Relaxed structures: CuCl

In CuCl, one Cl atom in 16 was replaced by S or Te. All runs used one cell of 32 atoms, in which the atoms and the lattice relaxed.

CuCl (F-43m), relaxed in MS2 (VASP):
{"group": "F-43m", "cell": {"a": 5.348}, "sites": [["Cl", "4a", 0, 0, 0], ["Cu", "4d", 0.25, 0.25, 0.75]]}

S substituting for Cl in CuCl (F-43m), 1 in 16, relaxed in PBEsol (VASP):
{"group": "I-43m", "cell": {"a": 10.587}, "sites": [["Cl", "6b", 0, 0, 0.5], ["Cl", "24g", 0.0035, 0.2515, 0.2515], ["Cu", "8c", 0.1171, 0.1171, 0.1171], ["Cu", "24g", 0.1237, 0.1237, 0.6294], ["S", "2a", 0, 0, 0]]}

Te substituting for Cl in CuCl (F-43m), 1 in 16, relaxed in PBEsol (VASP):
{"group": "I-43m", "cell": {"a": 10.67}, "sites": [["Cl", "6b", 0, 0, 0.5], ["Cl", "24g", 0.0025, 0.2561, 0.2561], ["Cu", "8c", 0.1319, 0.1319, 0.1319], ["Cu", "24g", 0.1209, 0.1209, 0.6323], ["Te", "2a", 0, 0, 0]]}

Te substituting for Cl in CuCl (F-43m), 1 in 16, relaxed in MS2 (VASP):
{"group": "I-43m", "cell": {"a": 10.763}, "sites": [["Cl", "6b", 0, 0, 0.5], ["Cl", "24g", 0.0053, 0.2575, 0.7425], ["Cu", "8c", 0.1301, 0.1301, 0.8699], ["Cu", "24g", 0.118, 0.118, 0.3615], ["Te", "2a", 0, 0, 0]]}
